Relaxed structures: BN

In BN, one N atom in 27 was replaced by C, O or As. All runs used one cell of 54 atoms, in which the atoms and the lattice relaxed.

C substituting for N in BN (F-43m), 1 in 27, relaxed in PBEsol (Quantum ESPRESSO):
{"group": "F-43m", "cell": {"a": 10.842}, "sites": [["B", "4d", 0.25, 0.25, 0.75], ["B", "16e", 0.0833, 0.0833, 0.4167], ["B", "16e", 0.0839, 0.0839, 0.0839], ["B", "24g", 0.0832, 0.25, 0.25], ["B", "48h", 0.0833, 0.0833, 0.7502], ["C", "4a", 0, 0, 0], ["N", "16e", 0.1667, 0.1667, 0.3333], ["N", "16e", "1/6", "1/6", "2/3"], ["N", "24f", 0, 0, 0.3333], ["N", "48h", 0.0001, 0.1674, 0.8326]]}

O substituting for N in BN (F-43m), 1 in 27, relaxed in PBEsol (Quantum ESPRESSO):
{"group": "F-43m", "cell": {"a": 10.834}, "sites": [["B", "4d", 0.25, 0.25, 0.75], ["B", "16e", 0.0832, 0.0832, 0.4168], ["B", "16e", 0.0881, 0.0881, 0.0881], ["B", "24g", 0.0839, 0.25, 0.25], ["B", "48h", 0.0833, 0.0833, 0.7496], ["N", "16e", 0.1666, 0.1666, 0.3334], ["N", "16e", 0.1666, 0.1666, 0.6666], ["N", "24f", 0, 0, 0.3334], ["N", "48h", 0.0001, 0.1664, 0.1664], ["O", "4a", 0, 0, 0]]}

As substituting for N in BN (F-43m), 1 in 27, relaxed in PBEsol (Quantum ESPRESSO):
{"group": "F-43m", "cell": {"a": 10.977}, "sites": [["As", "4a", 0, 0, 0], ["B", "4d", 0.25, 0.25, 0.75], ["B", "16e", 0.0835, 0.0835, 0.4165], ["B", "16e", 0.0961, 0.0961, 0.0961], ["B", "24g", 0.0825, 0.25, 0.25], ["B", "48h", 0.0833, 0.0833, 0.7493], ["N", "16e", 0.1666, 0.1666, 0.3334], ["N", "16e", 0.1666, 0.1666, 0.6666], ["N", "24f", 0, 0, 0.3335], ["N", "48h", 0.0007, 0.1701, 0.1701]]}
